Relaxed structures: LuB2C

One point defect at a time was put into LuB2C: C-on-B antisite (next to 2 B and 1 C); Lu vacancy. The perfect cell has 32 atoms. Its lattice was held, and the atoms relaxed.

A neutral C-on-B antisite (next to 2 B and 1 C) in LuB2C (Pbam), 32-atom cell, relaxed in r2SCAN:
32
Lattice="0 0 7.1518 6.6669 0 3.5759 0 6.7679 3.5759" pbc="T T T"
Lu 1.269 1.327 3.552
Lu 4.601 2.073 3.58
Lu 2.072 4.683 3.594
B 4.327 0.224 5.364
B 6.011 0.651 5.364
C 3.011 1.183 5.364
C 6.399 2.221 5.364
B 2.688 2.748 5.364
B 1.021 3.161 5.364
B 5.645 3.64 5.364
B 3.975 4.009 5.364
C 0.27 4.587 5.364
C 3.603 5.556 5.364
B 0.635 6.148 5.364
B 2.314 6.55 5.364
Lu 4.601 2.073 7.148
Lu 2.072 4.683 7.134
Lu 1.269 1.327 7.176
Lu 5.393 5.455 7.168
B 4.384 0.19 8.94
B 6.078 0.575 8.94
C 3.087 1.2 8.94
C 6.42 2.144 8.94
B 2.711 2.755 8.94
B 1.048 3.192 8.94
B 5.651 3.59 8.94
B 3.973 4.006 8.94
C 0.289 4.647 8.94
C 3.567 5.558 8.94
C 0.652 6.145 8.94
B 2.242 6.528 8.94
Lu 5.393 5.455 10.711

A neutral C-on-B antisite (next to 2 B and 1 C) in LuB2C (Pbam), 32-atom cell, relaxed in PBEsol:
32
Lattice="0 0 7.0355 6.6405 0 3.5178 0 6.7519 3.5178" pbc="T T T"
Lu 1.26 1.319 3.496
Lu 4.58 2.072 3.522
Lu 2.068 4.67 3.534
B 4.31 0.225 5.277
B 5.99 0.649 5.277
C 3.001 1.182 5.277
C 6.373 2.212 5.277
B 2.68 2.742 5.277
B 1.015 3.152 5.277
B 5.626 3.634 5.277
B 3.958 3.999 5.277
C 0.27 4.579 5.277
C 3.589 5.541 5.277
B 0.631 6.133 5.277
B 2.306 6.533 5.277
Lu 4.58 2.072 7.031
Lu 2.068 4.67 7.019
Lu 1.26 1.319 7.057
Lu 5.375 5.446 7.051
B 4.364 0.194 8.794
B 6.056 0.571 8.794
C 3.073 1.2 8.794
C 6.392 2.136 8.794
B 2.7 2.749 8.794
B 1.039 3.184 8.794
B 5.631 3.582 8.794
B 3.957 3.997 8.794
C 0.288 4.64 8.794
C 3.554 5.544 8.794
C 0.645 6.128 8.794
B 2.234 6.511 8.794
Lu 5.375 5.446 10.538

A neutral Lu vacancy in LuB2C (Pbam), 32-atom cell, relaxed in r2SCAN:
31
Lattice="0 0 7.1518 6.6669 0 3.5759 0 6.7679 3.5759" pbc="T T T"
Lu 1.241 1.286 3.576
C 3.079 1.21 5.243
B 4.353 0.233 5.329
B 2.684 2.741 5.318
B 0.993 3.125 5.339
B 6.033 0.64 5.401
B 5.65 3.597 5.4
B 3.971 4.015 5.351
C 0.281 4.588 5.356
C 3.6 5.566 5.38
B 0.656 6.142 5.396
B 2.323 6.58 5.365
C 6.371 2.179 5.456
Lu 4.468 2.056 7.152
Lu 2.089 4.62 7.152
Lu 5.439 5.487 7.152
C 6.371 2.179 8.848
B 6.033 0.64 8.903
B 5.65 3.597 8.904
C 0.281 4.588 8.948
C 3.6 5.566 8.924
B 0.656 6.142 8.908
B 2.323 6.58 8.938
B 4.353 0.233 8.975
B 2.684 2.741 8.986
B 0.993 3.125 8.965
B 3.971 4.015 8.952
C 3.079 1.21 9.06
Lu 4.662 2.088 10.728
Lu 2.093 4.723 10.728
Lu 5.431 5.49 10.728

A neutral Lu vacancy in LuB2C (Pbam), 32-atom cell, relaxed in PBEsol:
31
Lattice="0 0 7.0355 6.6405 0 3.5178 0 6.7519 3.5178" pbc="T T T"
Lu 1.237 1.278 3.518
B 4.332 0.233 5.242
C 3.068 1.212 5.157
B 2.678 2.737 5.23
B 0.989 3.12 5.25
B 6.011 0.636 5.313
B 5.631 3.589 5.314
B 3.952 4.004 5.263
C 0.281 4.58 5.267
C 3.584 5.549 5.293
B 0.65 6.126 5.305
B 2.316 6.562 5.276
C 6.345 2.169 5.368
Lu 4.46 2.058 7.036
Lu 2.079 4.612 7.036
Lu 5.412 5.474 7.036
C 6.345 2.169 8.703
B 4.332 0.233 8.829
B 6.011 0.636 8.758
B 2.678 2.737 8.841
B 0.989 3.12 8.821
B 5.631 3.589 8.757
B 3.952 4.004 8.808
C 0.281 4.58 8.804
C 3.584 5.549 8.778
B 0.65 6.126 8.767
B 2.316 6.562 8.795
C 3.068 1.212 8.914
Lu 4.642 2.091 10.553
Lu 2.082 4.7 10.553
Lu 5.406 5.477 10.553
